Relaxed structures: SnGe3Si2N8

One point defect at a time was put into SnGe3Si2N8: Si vacancy; Si-on-Ge antisite; Sn vacancy. The perfect cell has 56 atoms. Its lattice was held, and the atoms relaxed.

A neutral Si vacancy in SnGe3Si2N8 (R-3m), 56-atom cell, spin-polarized, relaxed in r2SCAN:
{"group": "R3m", "cell": {"a": 11.577, "c": 14.285}, "sites": [["Ge", "9b", 0.0847, 0.1694, 0.1616], ["Ge", "9b", 0.1664, 0.0832, 0.833], ["Ge", "18c", 0.0015, 0.2526, 0.5022], ["N", "3a", 0, 0, 0.2217], ["N", "3a", 0, 0, 0.753], ["N", "9b", 0.0837, 0.1675, 0.9107], ["N", "9b", 0.0924, 0.1849, 0.4321], ["N", "9b", 0.1672, 0.3343, 0.0857], ["N", "9b", 0.1673, 0.0836, 0.5791], ["N", "9b", 0.1684, 0.3368, 0.5844], ["N", "9b", 0.1688, 0.0844, 0.0849], ["N", "18c", 0.0003, 0.249, 0.2441], ["N", "18c", 0.0008, 0.2488, 0.7559], ["Si", "3a", 0, 0, 0.6215], ["Si", "9b", 0.0008, 0.5004, 0.3774], ["Si", "9b", 0.1675, 0.3351, 0.9558], ["Sn", "3a", 0, 0, 0.9985], ["Sn", "9b", 0.0018, 0.5009, 0.0001]]}

A neutral Si vacancy in SnGe3Si2N8 (R-3m), 56-atom cell, spin-polarized, relaxed in PBEsol:
{"group": "R3m", "cell": {"a": 11.595, "c": 14.305}, "sites": [["Ge", "9b", 0.0839, 0.1678, 0.1621], ["Ge", "9b", 0.1666, 0.0833, 0.8326], ["Ge", "18c", 0.0013, 0.2522, 0.5019], ["N", "3a", 0, 0, 0.2229], ["N", "3a", 0, 0, 0.7529], ["N", "9b", 0.0837, 0.1675, 0.9105], ["N", "9b", 0.0915, 0.1831, 0.4323], ["N", "9b", 0.1669, 0.3338, 0.0857], ["N", "9b", 0.1678, 0.0839, 0.5799], ["N", "9b", 0.1685, 0.337, 0.5842], ["N", "9b", 0.1695, 0.0848, 0.0843], ["N", "18c", 0.0012, 0.2488, 0.7559], ["N", "18c", 0.0842, 0.4175, 0.9106], ["Si", "3a", 0, 0, 0.6222], ["Si", "9b", 0.0014, 0.5007, 0.377], ["Si", "9b", 0.1674, 0.3347, 0.9561], ["Sn", "3a", 0, 0, 0.9985], ["Sn", "9b", 0.0035, 0.5018, 0.0006]]}

A neutral Si-on-Ge antisite in SnGe3Si2N8 (R-3m), 56-atom cell, relaxed in r2SCAN:
{"group": "C2/m", "cell": {"a": 11.635, "b": 11.577, "c": 8.207, "beta": 90.4}, "sites": [["Ge", "2b", 0, 0.5, 0], ["Ge", "4f", 0.25, 0.25, 0.5], ["Ge", "8j", 0.1238, 0.1244, 0.2484], ["Ge", "8j", 0.1252, 0.3749, 0.2498], ["N", "4i", 0.0017, 0, 0.239], ["N", "4i", 0.0027, 0.5, 0.2469], ["N", "4i", 0.244, 0.5, 0.2551], ["N", "4i", 0.2441, 0, 0.255], ["N", "8j", 0.0059, 0.2499, 0.2448], ["N", "8j", 0.1148, 0.1208, 0.0041], ["N", "8j", 0.1201, 0.3745, 0.0055], ["N", "8j", 0.1299, 0.1246, 0.4945], ["N", "8j", 0.1306, 0.3747, 0.4945], ["N", "8j", 0.2472, 0.2501, 0.2515], ["Si", "2a", 0, 0, 0], ["Si", "4i", 0.1281, 0, 0.6234], ["Si", "4i", 0.1286, 0.5, 0.6221], ["Si", "8j", 0.121, 0.2484, 0.8789], ["Sn", "4h", 0, 0.25, 0.5], ["Sn", "4i", 0.2492, 0, 0.9999]]}

A neutral Si-on-Ge antisite in SnGe3Si2N8 (R-3m), 56-atom cell, relaxed in PBEsol:
{"group": "C2/m", "cell": {"a": 11.652, "b": 11.595, "c": 8.219, "beta": 90.4}, "sites": [["Ge", "2b", 0, 0.5, 0], ["Ge", "4f", 0.25, 0.25, 0.5], ["Ge", "8j", 0.1238, 0.1244, 0.2484], ["Ge", "8j", 0.1252, 0.3749, 0.2498], ["N", "4i", 0.0014, 0, 0.2387], ["N", "4i", 0.0026, 0.5, 0.2471], ["N", "4i", 0.2439, 0.5, 0.2552], ["N", "4i", 0.244, 0, 0.2552], ["N", "8j", 0.006, 0.2499, 0.2446], ["N", "8j", 0.1145, 0.1207, 0.004], ["N", "8j", 0.12, 0.3744, 0.0056], ["N", "8j", 0.13, 0.1245, 0.4944], ["N", "8j", 0.1307, 0.3748, 0.4945], ["N", "8j", 0.2473, 0.2501, 0.2513], ["Si", "2a", 0, 0, 0], ["Si", "4i", 0.1277, 0, 0.6239], ["Si", "4i", 0.1284, 0.5, 0.6223], ["Si", "8j", 0.1212, 0.2483, 0.8787], ["Sn", "4h", 0, 0.25, 0.5], ["Sn", "4i", 0.2492, 0, 0.9999]]}

A neutral Sn vacancy in SnGe3Si2N8 (R-3m), 56-atom cell, spin-polarized, relaxed in r2SCAN:
{"group": "R-3m", "cell": {"a": 11.577, "c": 14.285}, "sites": [["Ge", "18f", 0, 0.2501, 0], ["Ge", "18h", 0.082, 0.164, 0.6563], ["N", "6c", 0, 0, 0.2589], ["N", "18h", 0.0017, 0.5009, 0.748], ["N", "18h", 0.0832, 0.1664, 0.9215], ["N", "18h", 0.0851, 0.1702, 0.4141], ["N", "36i", 0.0006, 0.2491, 0.7429], ["Si", "6c", 0, 0, 0.1246], ["Si", "18h", 0.0034, 0.5017, 0.8781], ["Sn", "9d", 0, 0.5, 0.5]]}

A neutral Sn vacancy in SnGe3Si2N8 (R-3m), 56-atom cell, spin-polarized, relaxed in PBEsol:
{"group": "R-3m", "cell": {"a": 11.595, "c": 14.305}, "sites": [["Ge", "18f", 0, 0.2503, 0], ["Ge", "18h", 0.0818, 0.1637, 0.6542], ["N", "6c", 0, 0, 0.2588], ["N", "18h", 0.0024, 0.5012, 0.7483], ["N", "18h", 0.083, 0.166, 0.9215], ["N", "18h", 0.085, 0.1699, 0.415], ["N", "36i", 0.0009, 0.2492, 0.7427], ["Si", "6c", 0, 0, 0.1261], ["Si", "18h", 0.0024, 0.5012, 0.8786], ["Sn", "9d", 0, 0.5, 0.5]]}
